SrZnO2 (R-3m)

The starting structure is a calculated one from the Open Quantum Materials Database.

Structure relaxed by HSE06 in the program VASP. Relaxed separately: r2SCAN (VASP), LDA+U (VASP; U = 7.5 eV on Zn d) and the machine-learned potential SevenNet-l3i5.

Computing times, on virtual CPUs of a shared Intel Xeon server
Method | k-points | One run
HSE06 (VASP) | 4×4×4 | 6.3 min on 2 CPUs
r2SCAN (VASP) | 9×9×9 | 3.8 min on 1 CPU
LDA+U (VASP) | 9×9×9 | 52 s on 1 CPU
r2SCAN+D4 (VASP) | 9×9×9 | 6.7 min on 1 CPU
DD-r2SCANH (VASP) | 5×5×5 | 3.4 min on 8 CPUs
SevenNet-l3i5 | n/a | under 1 s on 1 CPU
One run is the wall time to compute the 4-atom cell from scratch, at fixed geometry with those k-points, plus any analysis of its bands, orbitals and charges, which differs between methods. One run of DD-r2SCANH (VASP) leaves out the run for its permittivity. Semilocal runs correct the energies, forces and stresses of HSE06 (VASP) for a coarse k-mesh, and a single run's time leaves them out.

The HSE06 k-mesh is coarse, which can put its gap about 0.05 eV off.

Property | Method and value
Band gap (eV) | HSE06 gives 3.80, r2SCAN gives 2.73, LDA+U gives 2.29
Formation energy (eV/atom) | HSE06 gives −2.060, r2SCAN gives −2.202, SevenNet-l3i5 gives −2.004
Volume per atom (Å³) | HSE06 gives 19.04, r2SCAN gives 18.89, LDA+U gives 17.47, SevenNet-l3i5 gives 19.49
Bulk modulus (GPa) | SevenNet-l3i5 gives 61
Harmonic-mean electron mass (m_e) | r2SCAN gives 0.542
Harmonic-mean hole mass (m_e) | r2SCAN gives 1.38
Shear modulus (GPa) | SevenNet-l3i5 gives 15
Highest TO phonon at Γ (cm⁻¹) | SevenNet-l3i5 gives 780

In HSE06 the gap is indirect; the valence edge is mainly O p; the conduction edge is mainly Zn d and O p. The hybrid DD-r2SCANH in the program VASP disagrees on the band gap, giving 5.09 eV.

At 0 K, PBEsol in the program Quantum ESPRESSO finds no imaginary vibration at the zone centre.

The crystal is trigonal (R-3m). Its primitive cell in fractional coordinates:
a, b, c = 3.827, 3.827, 6.398 Å; α, β, γ = 90°, 107.4°, 120°
O 0.8053 0.4027 0.208
O 0.1947 0.5973 0.792
Zn 0 0.5 0.5
Sr 0 0 0

Sr has 6 O at 2.54 Å.